Relaxed structures: TiO2

Films of TiO2 with (101) faces were cut to different thicknesses. Each has the bulk's composition, and bare surfaces. The in-plane lattice was held at the bulk's, and all atoms relaxed.

The (101) surface of TiO2 (P42/mnm), 5.0 Å film, relaxed in PBEsol (Quantum ESPRESSO):
12
Lattice="4.5941 0 0 0 5.4545 0 0 0 16.9862" pbc="T T F"
O 1.046 0.737 6.521
O 1.251 3.464 6.521
Ti 1.993 2.077 7.379
Ti 0.304 4.805 7.379
O 3.267 0.371 7.93
O 3.624 3.099 7.93
O 1.327 1.91 9.056
O 0.97 4.637 9.056
Ti 2.601 0.204 9.607
Ti 4.29 2.931 9.607
O 3.549 1.544 10.465
O 3.343 4.272 10.465

The (101) surface of TiO2 (P42/mnm), 7.4 Å film, relaxed in PBEsol (Quantum ESPRESSO):
18
Lattice="4.5941 0 0 0 5.4545 0 0 0 19.4641" pbc="T T F"
O 1.004 0.721 6.571
O 1.293 3.449 6.571
Ti 2.132 2.071 7.336
Ti 0.165 4.799 7.336
O 3.195 0.344 8.008
O 3.696 3.071 8.008
O 1.403 1.925 9.023
O 0.894 4.653 9.023
Ti 2.297 0.347 9.732
Ti 0 3.074 9.732
O 3.7 1.496 10.442
O 3.191 4.224 10.442
O 1.399 0.35 11.456
O 0.898 3.078 11.456
Ti 4.429 1.35 12.128
Ti 2.462 4.078 12.128
O 3.301 2.7 12.893
O 3.59 5.428 12.893
